Relaxed structures from a DFT study of Ba on Hf's site in HfO2 (P21/c)

They can include metastable forms and reference structures, such as a clean host or a free molecule. Learned potentials proposed many of the starting structures, and made any amorphous part.

A periodic cell (BaHf23O48, charge +4), relaxed in HSE06:
72
Lattice="5.9776 -5.1817 -5.2301 5.9776 5.1817 -5.2301 3.3847 0 10.4407" pbc="T T T"
O 8.525 0.96 -7.077
Hf 10.242 -0.227 -6.871
Hf 7.274 2.398 -6.31
O 9.016 -1.742 -5.959
O 10.877 1.221 -5.383
O 6.11 3.843 -5.296
O 11.431 -1.273 -5.204
O 6.183 -1.21 -5.203
O 8.052 1.708 -4.371
Hf 9.906 2.543 -4.26
Hf 9.98 -2.352 -4.209
Hf 6.73 0.237 -3.771
Hf 12.107 0.194 -3.79
O 7.981 -2.49 -3.508
O 8.397 -1.113 -3.468
O 5.22 1.249 -2.762
O 10.43 1.187 -2.771
O 5.389 -3.839 -2.678
O 10.873 -1.365 -2.591
O 5.756 -1.306 -2.58
O 5.665 3.682 -2.528
O 7.574 0.771 -1.871
O 12.797 0.914 -1.95
O 7.949 4.327 -1.924
O 2.452 0.901 -1.699
Hf 4.169 -0.28 -1.564
Hf 14.515 -0.161 -1.59
Hf 9.342 -0.188 -1.512
Hf 6.447 -2.733 -1.201
Hf 6.308 2.232 -1.2
O 8.236 3.231 -1.151
O 7.751 -4.873 -1.07
O 8.223 -1.791 -0.912
O 2.91 -1.528 -0.483
O 9.967 1.314 -0.151
O 4.814 1.215 -0.14
O 5.395 -1.327 -0.026
O 10.457 -1.182 0.063
O 7.169 -3.401 0.711
O 12.365 1.634 0.675
O 7.179 1.735 0.714
Hf 8.881 -2.346 1.02
Ba 1.454 0.215 1.142
Hf 8.952 2.757 1.126
Hf 6.033 0.185 1.415
Hf 11.134 0.261 1.512
O 7.791 4.287 1.729
O 7.689 -0.858 1.764
O 12.74 -0.918 1.824
O 4.294 1.209 2.339
O 9.589 -3.798 2.389
O 9.513 1.362 2.494
O 4.774 -1.418 2.551
O 9.963 -1.244 2.639
O 10.072 3.854 2.671
O 6.557 0.839 3.362
Hf 8.367 -0.174 3.678
Hf 3.83 -0.077 3.846
Hf 10.626 -2.609 3.937
Hf 5.637 -2.873 4.086
Hf 5.65 2.519 4.165
O 7.22 -1.657 4.417
O 7.224 3.615 4.413
O 9.183 -3.75 4.921
O 9.095 1.273 5.073
O 4.131 1.376 5.135
O 4.544 -1.245 5.34
O 6.392 1.696 5.996
Hf 8.089 -2.451 6.27
Hf 8.037 2.861 6.273
Hf 5.213 0.241 6.797
O 6.788 -1.01 7.122

A periodic cell (BaHf23O48, charge +2), relaxed in HSE06:
72
Lattice="5.9776 -5.1817 -5.2301 5.9776 5.1817 -5.2301 3.3847 0 10.4407" pbc="T T T"
O 8.565 0.937 -7.079
Hf 10.202 -0.345 -6.872
Hf 7.314 -2.716 -6.221
O 9.035 -1.677 -6.072
O 10.952 1.238 -5.669
O 6.129 -1.229 -5.126
O 11.332 -1.233 -5.131
Hf 9.851 2.45 -4.507
O 7.99 -3.128 -4.381
O 7.967 1.791 -4.42
Hf 9.756 -2.314 -4.119
O 5.417 -4.032 -3.733
Hf 6.844 0.2 -3.707
Hf 12.052 0.176 -3.732
O 8.633 -0.731 -3.454
O 10.48 1.362 -2.84
O 5.264 1.22 -2.734
O 5.717 -1.476 -2.51
O 10.896 -1.309 -2.507
O 5.685 3.677 -2.518
O 7.574 0.847 -1.809
O 12.686 0.823 -1.792
O 2.459 0.877 -1.676
O 7.602 -4.318 -1.616
Hf 9.349 -0.159 -1.557
Hf 14.382 -0.3 -1.529
Hf 4.223 -0.203 -1.504
Hf 6.628 -2.705 -1.064
Hf 11.555 2.31 -1.094
Hf 6.422 2.363 -1.088
O 8.248 -1.663 -0.764
O 8.131 3.486 -0.835
O 2.92 -1.633 -0.722
O 9.951 1.297 -0.172
O 4.829 1.272 -0.078
O 5.352 -1.274 0.097
O 10.456 -1.218 0.141
O 7.164 1.759 0.799
O 12.213 1.777 0.774
O 7.131 -3.36 0.894
Hf 8.909 2.795 1.052
Hf 8.9 -2.309 1.201
Ba 1.57 -0.242 1.312
Hf 11.122 0.217 1.514
Hf 5.982 0.303 1.504
O 12.779 -0.914 1.757
O 7.68 -0.805 1.792
O 7.749 4.321 1.789
O 3.741 -1.248 2.217
O 9.534 1.331 2.467
O 4.327 1.341 2.568
O 9.484 -3.804 2.682
O 10.013 -1.276 2.747
O 10.006 3.837 2.688
O 5.02 -1.183 2.845
O 6.702 0.939 3.381
Hf 8.404 -0.163 3.668
Hf 3.331 -0.074 3.988
Hf 10.596 2.351 4.054
Hf 5.503 2.408 4.176
O 7.198 -1.658 4.383
O 7.153 3.467 4.413
O 9.1 1.216 5.089
O 9.418 3.737 5.124
O 8.931 -3.948 5.256
O 3.946 1.337 5.297
O 4.457 -1.196 5.396
O 6.283 1.67 6.035
Hf 7.906 -2.232 6.252
Hf 7.99 2.748 6.275
Hf 5.085 0.257 6.878
O 6.77 -0.847 7.122

A periodic cell (BaHf23O48), relaxed in HSE06:
72
Lattice="5.9776 -5.1817 -5.2301 5.9776 5.1817 -5.2301 3.3847 0 10.4407" pbc="T T T"
O 8.39 0.746 -6.985
Hf 10.147 -0.268 -6.745
O 8.935 -1.898 -5.88
O 10.859 1.209 -5.359
O 6.307 -1.331 -5.109
O 11.308 -1.276 -5.093
O 7.933 1.864 -4.404
Hf 9.772 2.696 -4.257
Hf 4.7 -2.413 -4.111
Hf 9.825 -2.315 -4.035
Hf 11.986 0.242 -3.75
Hf 6.85 0.218 -3.74
O 8.674 -0.694 -3.518
O 7.98 -3.054 -2.92
O 5.251 1.274 -2.734
O 10.443 1.386 -2.746
O 5.186 -3.812 -2.61
O 5.777 -1.277 -2.545
O 10.88 -1.291 -2.503
O 5.601 3.706 -2.45
O 7.965 -4.047 -1.879
O 7.608 0.926 -1.867
O 12.772 0.937 -1.929
O 2.403 0.824 -1.712
Hf 9.313 -0.151 -1.552
Hf 14.408 -0.245 -1.607
Hf 4.18 -0.222 -1.536
Hf 6.429 -2.75 -1.194
Hf 6.39 2.345 -1.105
O 2.993 -1.766 -0.858
O 8.121 3.563 -0.89
O 8.1 -1.583 -0.796
O 9.999 1.276 -0.153
O 4.811 1.243 -0.091
O 5.371 -1.308 0.035
O 10.423 -1.254 0.086
O 7.212 -3.533 0.643
O 7.187 1.679 0.731
O 12.344 1.653 0.791
Hf 8.856 -2.367 0.994
Hf 8.872 2.791 1.024
Ba 1.068 -0.013 1.329
Hf 5.985 0.178 1.494
Hf 11.108 0.2 1.488
O 7.701 -0.901 1.793
O 3.225 -0.798 1.767
O 7.668 4.247 1.79
O 12.732 -0.97 1.87
O 9.538 -3.851 2.375
O 9.54 1.333 2.434
O 4.545 1.373 2.506
O 9.978 -1.324 2.645
O 10.013 3.838 2.631
O 5.244 -1.278 2.883
O 6.826 0.966 3.361
Hf 3.587 -0.291 3.701
Hf 8.416 -0.217 3.672
Hf 10.562 -2.734 3.942
Hf 5.653 -2.823 4.145
Hf 10.626 2.342 4.056
Hf 5.571 2.393 4.132
O 7.331 -1.697 4.484
O 7.09 3.628 4.481
O 9.097 -3.819 4.913
O 9.364 3.668 5.041
O 4.056 1.226 5.086
O 9.094 1.151 5.096
O 4.503 -1.304 5.343
O 6.31 1.666 6.011
Hf 7.963 2.764 6.293
Hf 5.13 0.171 6.741
O 6.838 -0.906 7.041

A periodic cell (BaHf23O48, charge -2), relaxed in HSE06:
72
Lattice="5.9776 -5.1817 -5.2301 5.9776 5.1817 -5.2301 3.3847 0 10.4407" pbc="T T T"
O 8.435 0.815 -7.016
Hf 10.215 -0.208 -6.789
Hf 7.314 -2.768 -6.314
Hf 7.273 2.364 -6.346
O 9.065 -1.707 -6.114
O 10.868 1.214 -5.312
O 6.231 -1.235 -5.133
O 11.368 -1.249 -5.111
O 8.028 -3.126 -4.437
O 7.987 1.813 -4.393
Hf 9.77 -2.327 -4.169
Hf 9.813 2.743 -4.174
Hf 6.864 0.21 -3.719
Hf 11.979 0.221 -3.706
O 8.661 -0.735 -3.466
O 5.274 1.243 -2.754
O 10.405 1.351 -2.712
O 5.173 -3.746 -2.6
O 5.849 -1.329 -2.525
O 10.889 -1.307 -2.506
O 5.597 3.647 -2.435
O 2.483 0.834 -1.765
O 7.589 0.85 -1.795
O 12.694 0.848 -1.817
Hf 14.421 -0.217 -1.574
O 7.696 -4.329 -1.524
Hf 4.234 -0.243 -1.542
Hf 9.327 -0.194 -1.534
Hf 6.457 -2.837 -1.095
Hf 6.409 2.336 -1.073
O 3.013 -1.724 -0.797
O 8.18 -1.726 -0.835
O 8.161 3.406 -0.839
O 4.847 1.236 -0.109
O 9.979 1.264 -0.116
O 5.369 -1.274 0.073
O 10.454 -1.242 0.107
O 7.154 1.729 0.833
O 12.286 1.747 0.824
O 7.124 -3.369 0.894
Hf 8.893 -2.37 1.077
Hf 8.884 2.789 1.058
Ba 1.002 0.048 1.42
Hf 5.974 0.184 1.549
Hf 11.124 0.219 1.509
O 12.845 -0.826 1.727
O 7.766 -0.812 1.765
O 7.733 4.334 1.76
O 3.068 -0.885 1.9
O 9.565 -3.855 2.441
O 9.537 1.345 2.481
O 4.446 1.368 2.51
O 10.051 3.842 2.649
O 10.032 -1.332 2.702
O 5.203 -1.341 2.793
O 6.759 0.895 3.42
Hf 8.453 -0.22 3.687
Hf 3.398 -0.221 3.763
Hf 5.613 -2.801 4.145
Hf 5.542 2.387 4.119
O 7.305 -1.701 4.438
O 7.15 3.517 4.396
O 9.001 -3.822 4.929
O 9.104 1.199 5.099
O 4.037 1.268 5.141
O 9.403 3.709 5.069
O 4.486 -1.258 5.336
O 6.306 1.704 6.029
Hf 8.085 -2.408 6.309
Hf 7.983 2.769 6.279
Hf 5.143 0.195 6.762
O 6.872 -0.893 7.034

A periodic cell (BaHf23O48, charge -1, net moment 1 μB), relaxed in HSE06:
72
Lattice="5.9776 -5.1817 -5.2301 5.9776 5.1817 -5.2301 3.3847 0 10.4407" pbc="T T T"
O 8.449 0.834 -7.012
Hf 10.233 -0.227 -6.831
Hf 7.31 -2.76 -6.305
O 9.069 -1.71 -6.118
O 10.874 1.194 -5.342
O 6.196 -1.245 -5.138
O 11.378 -1.249 -5.128
O 8.01 -3.098 -4.409
O 7.941 1.852 -4.373
Hf 9.796 2.61 -4.301
Hf 9.764 -2.297 -4.167
Hf 6.837 0.196 -3.718
Hf 11.998 0.21 -3.704
O 8.67 -0.688 -3.489
O 5.263 1.243 -2.746
O 10.424 1.399 -2.715
O 5.236 -3.789 -2.635
O 5.852 -1.339 -2.533
O 10.889 -1.272 -2.506
O 5.636 3.66 -2.478
O 7.575 0.843 -1.795
O 12.701 0.854 -1.815
O 2.485 0.83 -1.74
Hf 14.432 -0.211 -1.556
O 7.703 -4.351 -1.535
Hf 4.239 -0.251 -1.54
Hf 9.314 -0.187 -1.536
Hf 6.481 -2.838 -1.119
Hf 6.409 2.346 -1.087
O 8.193 -1.735 -0.851
O 8.178 3.411 -0.858
O 2.968 -1.706 -0.781
O 4.843 1.239 -0.108
O 9.972 1.256 -0.108
O 5.366 -1.302 0.062
O 10.442 -1.243 0.117
O 7.147 1.736 0.817
O 12.29 1.711 0.813
O 7.123 -3.377 0.875
Hf 8.878 -2.361 1.094
Hf 8.877 2.788 1.068
Ba 1.192 -0.035 1.393
Hf 5.947 0.235 1.517
Hf 11.107 0.201 1.527
O 12.821 -0.854 1.74
O 7.711 -0.823 1.768
O 7.74 4.339 1.758
O 3.377 -0.893 1.935
O 9.565 -3.847 2.463
O 9.52 1.337 2.48
O 4.431 1.415 2.527
O 10.003 -1.322 2.712
O 10.036 3.837 2.669
O 5.153 -1.229 2.876
O 6.741 0.915 3.397
Hf 8.412 -0.222 3.685
Hf 3.412 -0.173 3.878
Hf 5.538 2.41 4.127
Hf 10.615 2.356 4.076
Hf 5.601 -2.847 4.184
O 7.257 -1.703 4.432
O 7.152 3.526 4.397
O 9.036 -3.857 4.97
O 9.097 1.194 5.093
O 9.403 3.721 5.091
O 4.037 1.284 5.181
O 4.483 -1.261 5.384
O 6.314 1.685 6.022
Hf 8.099 -2.444 6.311
Hf 7.983 2.769 6.274
Hf 5.16 0.197 6.797
O 6.871 -0.925 7.058

A periodic cell (BaHf23O48, charge +1, net moment 1 μB), relaxed in HSE06:
72
Lattice="5.9776 -5.1817 -5.2301 5.9776 5.1817 -5.2301 3.3847 0 10.4407" pbc="T T T"
O 8.428 0.798 -7.007
Hf 10.171 -0.282 -6.795
O 8.932 -1.875 -5.881
O 10.876 1.182 -5.39
O 6.268 -1.326 -5.124
O 11.314 -1.277 -5.11
O 7.909 1.853 -4.415
Hf 9.77 2.559 -4.368
Hf 4.709 -2.447 -4.119
Hf 9.825 -2.285 -4.039
Hf 6.825 0.209 -3.742
Hf 12.015 0.229 -3.748
O 8.66 -0.687 -3.514
O 7.958 -3.064 -2.939
O 10.472 1.413 -2.755
O 5.243 1.275 -2.734
O 5.218 -3.836 -2.642
O 5.779 -1.284 -2.557
O 10.881 -1.267 -2.507
O 5.653 3.726 -2.499
O 7.946 -4.074 -1.915
O 7.606 0.943 -1.876
O 12.787 0.95 -1.931
O 2.418 0.843 -1.712
Hf 14.42 -0.233 -1.585
Hf 9.297 -0.145 -1.553
Hf 4.192 -0.228 -1.545
Hf 6.445 -2.753 -1.22
Hf 6.386 2.36 -1.12
O 8.099 3.601 -0.856
O 2.918 -1.686 -0.787
O 8.101 -1.586 -0.803
O 9.987 1.284 -0.152
O 4.8 1.243 -0.093
O 5.353 -1.332 0.017
O 10.41 -1.244 0.09
O 7.224 -3.55 0.62
O 7.183 1.683 0.717
O 12.356 1.609 0.756
Hf 8.841 -2.356 1.009
Hf 8.866 2.793 1.041
Ba 1.264 -0.08 1.244
Hf 5.969 0.223 1.465
Hf 11.1 0.191 1.496
O 7.644 -0.917 1.801
O 7.67 4.241 1.812
O 12.702 -1.01 1.888
O 3.439 -0.939 1.908
O 9.539 -3.843 2.394
O 9.527 1.325 2.433
O 4.507 1.389 2.509
O 9.948 -1.306 2.649
O 10.004 3.837 2.647
O 5.188 -1.194 2.91
O 6.802 0.982 3.331
Hf 8.378 -0.216 3.669
Hf 3.549 -0.232 3.838
Hf 10.566 -2.713 3.94
Hf 10.589 2.336 4.044
Hf 5.571 2.417 4.134
Hf 5.639 -2.868 4.164
O 7.269 -1.682 4.481
O 7.089 3.64 4.488
O 9.15 -3.838 4.949
O 9.081 1.158 5.084
O 4.051 1.271 5.124
O 9.367 3.687 5.065
O 4.501 -1.29 5.373
O 6.33 1.639 5.986
Hf 7.968 2.77 6.288
Hf 5.153 0.182 6.776
O 6.826 -0.953 7.072

A periodic cell (BaHf23O48, charge +3, net moment 1 μB), relaxed in HSE06:
72
Lattice="5.9776 -5.1817 -5.2301 5.9776 5.1817 -5.2301 3.3847 0 10.4407" pbc="T T T"
O 8.519 0.967 -7.099
Hf 10.22 -0.196 -6.814
Hf 7.284 2.398 -6.29
O 9.007 -1.752 -5.943
O 10.859 1.263 -5.312
O 6.088 3.833 -5.274
O 11.408 -1.26 -5.18
O 6.197 -1.214 -5.189
O 8.098 1.58 -4.485
Hf 9.967 -2.391 -4.201
Hf 9.838 2.618 -4.137
Hf 6.729 0.249 -3.769
Hf 12.057 0.175 -3.768
O 7.989 -2.481 -3.475
O 8.406 -1.093 -3.457
O 5.23 1.298 -2.758
O 5.275 -3.786 -2.66
O 10.449 1.214 -2.731
O 10.859 -1.376 -2.582
O 5.744 -1.266 -2.554
O 8.422 3.506 -2.535
O 5.67 3.761 -2.507
O 12.826 0.972 -1.984
O 7.615 0.842 -1.918
O 2.459 0.914 -1.719
Hf 14.501 -0.175 -1.58
Hf 4.15 -0.256 -1.52
Hf 9.336 -0.183 -1.503
O 7.665 -4.422 -1.344
Hf 6.422 -2.736 -1.193
Hf 6.365 2.3 -1.219
O 8.217 3.366 -1.114
O 8.145 -1.664 -0.834
O 2.877 -1.493 -0.425
O 4.853 1.243 -0.146
O 9.994 1.288 -0.137
O 5.352 -1.319 0.049
O 10.461 -1.214 0.067
O 7.279 -3.547 0.625
O 12.374 1.644 0.68
O 7.202 1.728 0.683
Hf 8.929 -2.337 1.005
Hf 8.947 2.728 1.122
Ba 1.312 0.192 1.36
Hf 6.038 0.176 1.443
Hf 11.151 0.258 1.505
O 7.763 4.262 1.73
O 7.684 -0.927 1.797
O 12.737 -0.926 1.859
O 9.593 -3.805 2.387
O 4.306 1.171 2.359
O 9.535 1.35 2.487
O 9.987 -1.259 2.645
O 4.951 -1.361 2.654
O 10.058 3.857 2.683
O 6.704 0.938 3.299
Hf 8.401 -0.18 3.673
Hf 3.595 -0.163 3.819
Hf 10.621 -2.644 3.955
Hf 5.644 -2.835 4.097
Hf 5.639 2.448 4.143
O 7.179 3.635 4.431
O 7.21 -1.602 4.468
O 9.167 -3.756 4.933
O 4.102 1.314 5.089
O 9.087 1.277 5.075
O 4.47 -1.253 5.336
O 6.374 1.679 5.98
Hf 8.072 -2.412 6.286
Hf 8.012 2.869 6.286
Hf 5.181 0.22 6.768
O 6.766 -1.005 7.155

A periodic cell (BaHf23O48, charge +4), relaxed in DD-RSH-CAM:
72
Lattice="5.9776 -5.1817 -5.2301 5.9776 5.1817 -5.2301 3.3847 0 10.4407" pbc="T T T"
O 8.526 0.957 -7.089
Hf 10.237 -0.225 -6.866
Hf 7.277 2.399 -6.313
O 9.01 -1.743 -5.95
O 10.881 1.226 -5.38
O 6.105 3.834 -5.3
O 11.419 -1.273 -5.197
O 6.177 -1.216 -5.202
O 8.058 1.695 -4.393
Hf 9.901 2.54 -4.261
Hf 9.975 -2.355 -4.206
Hf 6.734 0.229 -3.773
Hf 12.11 0.194 -3.792
O 7.991 -2.486 -3.492
O 8.4 -1.118 -3.459
O 5.234 1.249 -2.765
O 10.442 1.186 -2.775
O 5.386 -3.83 -2.67
O 10.862 -1.368 -2.585
O 5.746 -1.301 -2.579
O 5.657 3.683 -2.524
O 12.804 0.923 -1.962
O 7.584 0.785 -1.893
O 7.954 4.327 -1.907
O 2.456 0.905 -1.71
Hf 4.163 -0.272 -1.562
Hf 14.509 -0.164 -1.594
Hf 9.34 -0.185 -1.514
Hf 6.439 -2.716 -1.194
Hf 6.311 2.233 -1.203
O 8.224 3.236 -1.131
O 8.206 -1.766 -0.895
O 2.91 -1.53 -0.484
O 9.981 1.314 -0.156
O 4.827 1.219 -0.142
O 5.385 -1.328 -0.024
O 10.447 -1.185 0.064
O 7.177 -3.413 0.695
O 12.37 1.63 0.667
O 7.192 1.719 0.698
Hf 8.876 -2.348 1.016
Hf 8.951 2.755 1.124
Ba 1.431 0.207 1.164
Hf 6.039 0.186 1.415
Hf 11.138 0.256 1.508
O 7.78 4.27 1.744
O 7.68 -0.873 1.781
O 12.74 -0.922 1.835
O 4.311 1.204 2.335
O 9.597 -3.797 2.384
O 9.524 1.362 2.487
O 4.769 -1.419 2.555
O 9.957 -1.243 2.641
O 10.064 3.858 2.668
O 6.574 0.856 3.348
Hf 8.367 -0.173 3.679
Hf 3.832 -0.077 3.84
Hf 10.624 -2.609 3.933
Hf 5.644 -2.874 4.085
O 1.786 0.291 4.15
Hf 5.654 2.523 4.167
O 7.213 -1.646 4.43
O 7.218 3.628 4.433
O 9.188 -3.751 4.918
O 9.106 1.271 5.071
O 4.14 1.377 5.125
O 4.532 -1.241 5.338
O 6.395 1.693 5.988
Hf 8.083 -2.444 6.268
Hf 8.033 2.856 6.275
Hf 5.212 0.241 6.795
O 6.785 -1.006 7.129

A periodic cell (BaHf23O48, charge +2), relaxed in DD-RSH-CAM:
72
Lattice="5.9776 -5.1817 -5.2301 5.9776 5.1817 -5.2301 3.3847 0 10.4407" pbc="T T T"
O 8.567 0.942 -7.098
Hf 10.187 -0.346 -6.856
Hf 7.315 -2.719 -6.227
O 9.018 -1.658 -6.049
O 10.949 1.243 -5.664
O 6.126 -1.234 -5.126
O 11.317 -1.235 -5.118
Hf 9.853 2.456 -4.5
O 8.01 -3.16 -4.41
O 7.985 1.757 -4.448
Hf 9.753 -2.318 -4.114
O 5.417 -4.026 -3.777
Hf 6.846 0.198 -3.711
Hf 12.053 0.172 -3.726
O 8.614 -0.765 -3.425
O 10.491 1.358 -2.845
O 5.273 1.21 -2.741
O 5.707 -1.48 -2.504
O 10.884 -1.305 -2.497
O 5.663 3.669 -2.502
O 12.698 0.834 -1.806
O 7.588 0.873 -1.832
O 2.475 0.895 -1.702
O 7.619 -4.286 -1.626
Hf 9.342 -0.158 -1.552
Hf 14.383 -0.304 -1.529
Hf 4.22 -0.201 -1.508
Hf 6.626 -2.695 -1.051
Hf 11.564 2.31 -1.097
Hf 6.423 2.363 -1.085
O 8.114 3.51 -0.816
O 2.919 -1.626 -0.709
O 8.231 -1.638 -0.738
O 9.961 1.304 -0.18
O 4.845 1.271 -0.081
O 5.344 -1.274 0.103
O 10.447 -1.219 0.146
O 7.18 1.739 0.781
O 12.221 1.767 0.755
O 7.141 -3.376 0.884
Hf 8.908 2.795 1.051
Hf 8.9 -2.31 1.202
Ba 1.546 -0.253 1.325
Hf 11.13 0.216 1.511
Hf 5.991 0.303 1.508
O 12.772 -0.926 1.778
O 7.669 -0.823 1.815
O 7.734 4.296 1.813
O 3.735 -1.248 2.231
O 9.548 1.331 2.462
O 4.344 1.341 2.565
O 9.5 -3.81 2.669
O 10.003 -1.276 2.747
O 10.002 3.841 2.688
O 5.004 -1.179 2.846
O 6.715 0.957 3.367
Hf 8.405 -0.16 3.669
Hf 3.33 -0.066 3.991
Hf 10.601 2.353 4.052
Hf 5.512 2.414 4.177
O 7.188 -1.64 4.396
O 7.144 3.488 4.438
O 9.108 1.216 5.085
O 9.414 3.726 5.123
O 8.94 -3.938 5.232
O 3.959 1.344 5.289
O 4.441 -1.193 5.397
O 6.293 1.659 6.019
Hf 7.905 -2.232 6.246
Hf 7.985 2.746 6.279
Hf 5.09 0.255 6.874
O 6.764 -0.859 7.132

A periodic cell (BaHf23O48), relaxed in DD-RSH-CAM:
72
Lattice="5.9776 -5.1817 -5.2301 5.9776 5.1817 -5.2301 3.3847 0 10.4407" pbc="T T T"
O 8.404 0.763 -7.008
Hf 10.145 -0.264 -6.746
O 8.927 -1.889 -5.864
O 10.868 1.208 -5.36
O 6.294 -1.334 -5.108
O 11.297 -1.273 -5.087
O 7.946 1.83 -4.434
Hf 9.767 2.686 -4.267
Hf 9.825 -2.308 -4.029
Hf 6.85 0.213 -3.742
Hf 11.991 0.244 -3.75
O 8.668 -0.704 -3.498
O 7.979 -3.064 -2.907
O 10.455 1.387 -2.752
O 5.261 1.269 -2.743
O 5.191 -3.809 -2.607
O 5.77 -1.278 -2.546
O 10.871 -1.291 -2.499
O 5.589 3.7 -2.442
O 7.965 -4.042 -1.875
O 7.611 0.935 -1.879
O 12.777 0.945 -1.938
O 2.417 0.843 -1.737
Hf 14.402 -0.246 -1.605
Hf 9.309 -0.145 -1.551
Hf 4.178 -0.22 -1.542
Hf 6.434 -2.744 -1.195
Hf 6.393 2.344 -1.103
O 8.117 3.564 -0.868
O 2.981 -1.746 -0.843
O 8.099 -1.578 -0.79
O 10.01 1.279 -0.157
O 4.825 1.241 -0.096
O 5.359 -1.312 0.038
O 10.416 -1.256 0.09
O 7.215 -3.534 0.637
O 7.193 1.672 0.723
O 12.353 1.644 0.773
Hf 8.855 -2.367 0.994
Hf 8.869 2.79 1.025
Ba 1.06 -0.014 1.339
Hf 5.992 0.178 1.496
Hf 11.114 0.201 1.484
O 7.698 -0.908 1.801
O 3.196 -0.842 1.8
O 7.663 4.241 1.803
O 12.727 -0.979 1.879
O 9.55 -3.846 2.369
O 9.552 1.335 2.429
O 4.548 1.368 2.499
O 9.971 -1.316 2.649
O 10.004 3.848 2.633
O 5.242 -1.26 2.896
O 6.831 0.976 3.346
Hf 3.582 -0.293 3.708
Hf 8.411 -0.212 3.67
Hf 10.564 -2.728 3.935
Hf 5.658 -2.817 4.14
Hf 10.625 2.345 4.054
Hf 5.573 2.395 4.128
O 7.327 -1.687 4.492
O 7.088 3.63 4.49
O 9.112 -3.819 4.906
O 9.363 3.664 5.046
O 9.104 1.149 5.087
O 4.068 1.229 5.081
O 4.491 -1.303 5.347
O 6.321 1.653 5.992
Hf 8.08 -2.413 6.327
Hf 7.957 2.76 6.293
Hf 5.131 0.172 6.739
O 6.831 -0.917 7.052

A periodic cell (BaHf23O48, charge -2), relaxed in DD-RSH-CAM:
72
Lattice="5.9776 -5.1817 -5.2301 5.9776 5.1817 -5.2301 3.3847 0 10.4407" pbc="T T T"
O 8.44 0.827 -7.03
Hf 10.212 -0.204 -6.793
Hf 7.319 -2.763 -6.316
Hf 7.274 2.367 -6.345
O 9.061 -1.691 -6.102
O 10.875 1.216 -5.312
O 6.222 -1.238 -5.129
O 11.359 -1.249 -5.107
O 8.037 -3.135 -4.452
O 7.995 1.798 -4.408
Hf 9.768 -2.327 -4.17
Hf 9.809 2.739 -4.174
Hf 6.864 0.206 -3.716
Hf 11.983 0.219 -3.705
O 8.653 -0.748 -3.453
O 5.282 1.241 -2.756
O 10.414 1.349 -2.717
O 5.178 -3.744 -2.597
O 5.837 -1.327 -2.52
O 10.88 -1.305 -2.502
O 5.586 3.645 -2.429
O 2.49 0.846 -1.78
O 7.594 0.861 -1.806
O 12.701 0.857 -1.829
Hf 14.418 -0.216 -1.572
O 7.704 -4.316 -1.533
Hf 4.229 -0.24 -1.543
Hf 9.322 -0.191 -1.534
Hf 6.46 -2.833 -1.092
Hf 6.411 2.339 -1.072
O 3.006 -1.715 -0.786
O 8.173 -1.714 -0.822
O 8.153 3.415 -0.824
O 4.858 1.237 -0.111
O 9.989 1.266 -0.12
O 5.357 -1.276 0.078
O 10.444 -1.244 0.109
O 7.161 1.718 0.821
O 12.291 1.737 0.811
O 7.131 -3.378 0.884
Hf 8.891 -2.372 1.076
Hf 8.881 2.786 1.058
Ba 1 0.045 1.418
Hf 11.127 0.216 1.507
Hf 5.98 0.18 1.553
O 12.837 -0.837 1.738
O 7.762 -0.822 1.779
O 7.726 4.324 1.774
O 3.06 -0.902 1.914
O 9.574 -3.857 2.436
O 9.546 1.343 2.477
O 4.457 1.366 2.506
O 10.023 -1.329 2.705
O 10.043 3.845 2.65
O 5.196 -1.337 2.798
O 6.766 0.903 3.409
Hf 8.451 -0.218 3.689
Hf 3.394 -0.219 3.763
Hf 5.618 -2.797 4.143
Hf 5.547 2.39 4.119
O 7.143 3.525 4.407
O 7.3 -1.692 4.45
O 9.01 -3.817 4.921
O 9.115 1.197 5.095
O 4.047 1.269 5.137
O 9.397 3.704 5.068
O 4.476 -1.258 5.338
O 6.314 1.694 6.016
Hf 8.081 -2.411 6.308
Hf 7.982 2.768 6.277
Hf 5.147 0.193 6.761
O 6.866 -0.902 7.046

A periodic cell (BaHf23O48, charge -1, net moment 1 μB), relaxed in DD-RSH-CAM:
72
Lattice="5.9776 -5.1817 -5.2301 5.9776 5.1817 -5.2301 3.3847 0 10.4407" pbc="T T T"
O 8.454 0.845 -7.029
Hf 10.229 -0.223 -6.833
Hf 7.314 -2.756 -6.307
O 9.063 -1.692 -6.105
O 10.881 1.196 -5.342
O 6.189 -1.249 -5.132
O 11.37 -1.25 -5.124
O 8.023 -3.113 -4.427
O 7.95 1.831 -4.392
Hf 9.795 2.606 -4.305
Hf 9.764 -2.297 -4.168
Hf 6.838 0.192 -3.717
Hf 12.001 0.208 -3.702
O 8.66 -0.706 -3.473
O 5.272 1.239 -2.75
O 10.434 1.396 -2.721
O 5.238 -3.786 -2.632
O 5.841 -1.337 -2.53
O 10.881 -1.27 -2.502
O 5.624 3.657 -2.472
O 2.493 0.843 -1.757
O 7.582 0.857 -1.809
O 12.708 0.862 -1.826
Hf 14.429 -0.211 -1.555
O 7.711 -4.333 -1.545
Hf 4.235 -0.249 -1.541
Hf 9.31 -0.184 -1.536
Hf 6.481 -2.833 -1.116
Hf 6.411 2.348 -1.086
O 2.961 -1.696 -0.77
O 8.184 -1.721 -0.836
O 8.168 3.425 -0.841
O 4.855 1.24 -0.112
O 9.981 1.259 -0.113
O 5.355 -1.303 0.066
O 10.433 -1.245 0.12
O 7.156 1.725 0.804
O 12.296 1.699 0.799
O 7.13 -3.388 0.864
Hf 8.875 -2.362 1.094
Hf 8.875 2.786 1.068
Ba 1.188 -0.034 1.397
Hf 5.953 0.235 1.517
Hf 11.109 0.198 1.526
O 12.814 -0.864 1.751
O 7.704 -0.835 1.784
O 7.732 4.327 1.774
O 3.374 -0.914 1.954
O 9.574 -3.849 2.458
O 9.529 1.337 2.476
O 4.442 1.414 2.521
O 9.994 -1.319 2.715
O 10.028 3.84 2.671
O 5.147 -1.219 2.883
O 6.749 0.923 3.385
Hf 8.41 -0.221 3.687
Hf 3.404 -0.168 3.88
Hf 5.543 2.412 4.125
Hf 10.617 2.357 4.076
Hf 5.606 -2.847 4.184
O 7.251 -1.695 4.444
O 7.146 3.534 4.411
O 9.043 -3.852 4.963
O 9.107 1.192 5.088
O 9.398 3.716 5.091
O 4.046 1.287 5.176
O 4.471 -1.259 5.386
O 6.322 1.675 6.008
Hf 8.094 -2.445 6.31
Hf 7.98 2.765 6.274
Hf 5.162 0.196 6.796
O 6.864 -0.933 7.069
